Relaxed structures: In4Se3S

Sheets with different numbers of (100) layers were taken from layered In4Se3S, stacked as in the bulk. Indices refer to the conventional cell of the ordered crystal (C2/m). On the hexagonal axes of the simpler crystal in which S and Se aren't told apart, (100) is of the type {0001}. Each sheet stands free in vacuum, and its atoms and in-plane lattice relaxed.

In4Se3S (C2/m), relaxed in r2SCAN+D3(BJ) (VASP):
{"group": "C2/m", "cell": {"a": 34.344, "b": 3.984, "c": 6.897, "beta": 101.35}, "sites": [["In", "4i", 0.0851, 0.5, 0.9179], ["In", "4i", 0.0854, 0, 0.4159], ["In", "4i", 0.1679, 0.5, 0.0021], ["In", "4i", 0.1683, 0, 0.4943], ["S", "4i", 0.2014, 0.5, 0.3643], ["Se", "4i", 0.0468, 0.5, 0.2133], ["Se", "4i", 0.0473, 0, 0.7124], ["Se", "4i", 0.2056, 0, 0.8682]]}

In4Se3S (C2/m), relaxed in PBE+D3(BJ) (Quantum ESPRESSO):
{"group": "C2/m", "cell": {"a": 33.917, "b": 3.991, "c": 6.909, "beta": 101.49}, "sites": [["In", "4i", 0.0845, 0.5, 0.9174], ["In", "4i", 0.0849, 0, 0.4151], ["In", "4i", 0.1683, 0.5, 0.0028], ["In", "4i", 0.169, 0, 0.4946], ["S", "4i", 0.2031, 0.5, 0.3656], ["Se", "4i", 0.045, 0.5, 0.2118], ["Se", "4i", 0.0455, 0, 0.7105], ["Se", "4i", 0.2072, 0, 0.8697]]}

A sheet of In4Se3S (C2/m), 1 layer, relaxed in r2SCAN+D3(BJ) (VASP):
8
Lattice="6.8836 0 0 0 3.9784 0 0 0 18.3975" pbc="T T F"
Se 4.59 0 6.527
Se 1.15 1.989 6.524
In 2.295 0 7.821
In 5.739 1.989 7.819
In 2.281 0 10.611
In 5.758 1.989 10.609
S 1.151 1.989 11.722
Se 4.594 0 11.903

A sheet of In4Se3S (C2/m), 2 layers, relaxed in r2SCAN+D3(BJ) (VASP):
16
Lattice="6.8909 0 0 0 3.9804 0 0 0 26.6548" pbc="T T F"
Se 4.594 0 6.48
Se 1.155 1.99 6.463
In 2.292 0 7.767
In 5.753 1.99 7.761
In 5.776 1.99 10.547
In 2.274 0 10.56
S 1.154 1.99 11.681
Se 4.598 0 11.823
Se 5.815 1.99 14.832
S 2.368 0 14.974
In 4.637 0 16.108
In 1.248 1.99 16.095
In 4.66 0 18.894
In 1.23 1.99 18.887
Se 2.367 0 20.192
Se 5.819 1.99 20.175

A sheet of In4Se3S (C2/m), 2 layers, relaxed in PBE+D3(BJ) (Quantum ESPRESSO):
16
Lattice="6.9018 0 0 0 3.9869 0 0 0 26.6548" pbc="T T F"
Se 4.598 0 6.511
Se 1.159 1.993 6.492
In 2.293 0 7.825
In 5.763 1.993 7.811
In 2.275 0 10.622
In 5.785 1.993 10.601
S 1.154 1.993 11.757
Se 4.605 0 11.899
Se 5.824 1.993 14.756
S 2.374 0 14.897
In 1.252 1.993 16.033
In 4.644 0 16.054
In 4.666 0 18.843
In 1.234 1.993 18.829
Se 5.831 1.993 20.144
Se 2.368 0 20.162
